Relaxed structures: Ti2CN

The C and N atoms of Ti2CN were arranged in different patterns on the sites that they share. All patterns used one cell of 12 atoms with 6 of these sites, and the atoms and the lattice relaxed.

Ti2CN (C2/m), C2/m order, relaxed in PBEsol (Quantum ESPRESSO):
{"group": "C2/m", "cell": {"a": 15.595, "b": 3.005, "c": 5.202, "beta": 109.43}, "sites": [["C", "2a", 0, 0, 0], ["C", "4i", 0.1673, 0, 0.5021], ["N", "2d", 0, 0.5, 0.5], ["N", "4i", 0.166, 0.5, 0.9975], ["Ti", "4i", 0.083, 0, 0.7485], ["Ti", "4i", 0.0832, 0.5, 0.2499], ["Ti", "4i", 0.2498, 0.5, 0.7499]]}

Ti2CN (C2/m), R-3m order, relaxed in PBEsol (Quantum ESPRESSO):
{"group": "C2/m", "cell": {"a": 5.198, "b": 3.002, "c": 5.211, "beta": 109.44}, "sites": [["C", "2d", 0, 0.5, 0.5], ["N", "2a", 0, 0, 0], ["Ti", "4i", 0.2496, 0, 0.7487]]}

Ti2CN (Cm), relaxed in PBEsol (Quantum ESPRESSO):
{"group": "Cm", "cell": {"a": 15.603, "b": 3.005, "c": 5.205, "beta": 109.46}, "sites": [["C", "2a", 0.001, 0, 0.9995], ["C", "2a", 0.3316, 0.5, 0.4959], ["C", "2a", 0.3321, 0, 0.9979], ["N", "2a", 0.0015, 0.5, 0.5002], ["N", "2a", 0.1646, 0.5, 0.9955], ["N", "2a", 0.1655, 0, 0.4985], ["Ti", "2a", 0.0817, 0, 0.7488], ["Ti", "2a", 0.0818, 0.5, 0.2465], ["Ti", "2a", 0.2504, 0, 0.2483], ["Ti", "2a", 0.2505, 0.5, 0.7494], ["Ti", "2a", 0.4159, 0.5, 0.2478], ["Ti", "2a", 0.416, 0, 0.7469]]}
